Relaxed structures: Ni2Ge

In Ni2Ge, every Ni atom was replaced by Co or Pt. Each began in the structure of Ni2Ge, and the atoms and the lattice relaxed within its symmetry.

Pt2Ge (P63/mmc), unstable to distortion according to a learned potential, relaxed in r2SCAN (VASP):
{"group": "P6_3/mmc", "cell": {"a": 4.179, "c": 6.223}, "sites": [["Ge", "2c", "1/3", "2/3", 0.25], ["Pt", "2a", 0, 0, 0], ["Pt", "2d", "1/3", "2/3", 0.75]]}
